Crystal record: PtNiAg2Al6 (Amm2)

This crystal was built from RuNiAg2Al6 (Amm2; itself made from Ru2Al3 by substitution) by replacing Ru by Pt.

How was it computed?
r2SCAN: meta-GGA DFT (our DFT code), gave the structure
PET-OMat-S: machine-learned potential, relaxed for itself

Computing times, on virtual CPUs of a shared AMD EPYC server
Method | k-points | One run
r2SCAN (our DFT code) | 7×7×7 | 83 s on 1 CPU
r2SCAN (VASP) | 7×7×7 | not given
r2SCAN (our DFT code, second run) | 7×7×7 | 60 s on 1 CPU
HSE06 (our DFT code) | 7×7×7 | 69 s on 8 CPUs
HISS (our DFT code) | 7×7×7 | 69 s on 8 CPUs
PET-OMat-S | n/a | under 1 s on 1 CPU
One run is the wall time to compute the 10-atom cell from scratch, at fixed geometry with those k-points, plus any analysis of its bands, orbitals and charges, which differs between methods.

A machine-learned potential finds that this structure, once disturbed, distorts and gains at least 39 meV per atom. The properties listed below are for a state with no moment on Ni. The density of states is a broadened average over interpolated bands, and can be 20% or more from the value at the Fermi level itself.

Where are the atoms?
Orthorhombic, Amm2 (No. 38), with a = 4.578 Å, b = 4.711 Å, c = 13.879 Å
Al 2a (0, 0, 0.0042), 2a (0, 0, 0.1956), 2a (0, 0, 0.8057), 2b (1/2, 0, 0.4983), 2b (1/2, 0, 0.6923), 2b (1/2, 0, 0.2970)
Ni 2b (1/2, 0, 0.1136)
Pt 2a (0, 0, 0.3880)
Ag 2a (0, 0, 0.6023), 2b (1/2, 0, 0.9029)

What does the calculation predict?
Property | Method and value
Formation energy (eV/atom) | r2SCAN gives −0.280, PET-OMat-S gives −0.284
Volume per atom (Å³) | r2SCAN gives 14.97, PET-OMat-S gives 15.38
Density of states at E_F (states/eV per atom) | r2SCAN gives 0.21

It has no band gap in r2SCAN. It has none in HSE06 or HISS either.

What is known of its stability?
At 0 K, PET-OMat-S finds it unstable, with imaginary vibration at the zone centre (down to 81i cm⁻¹).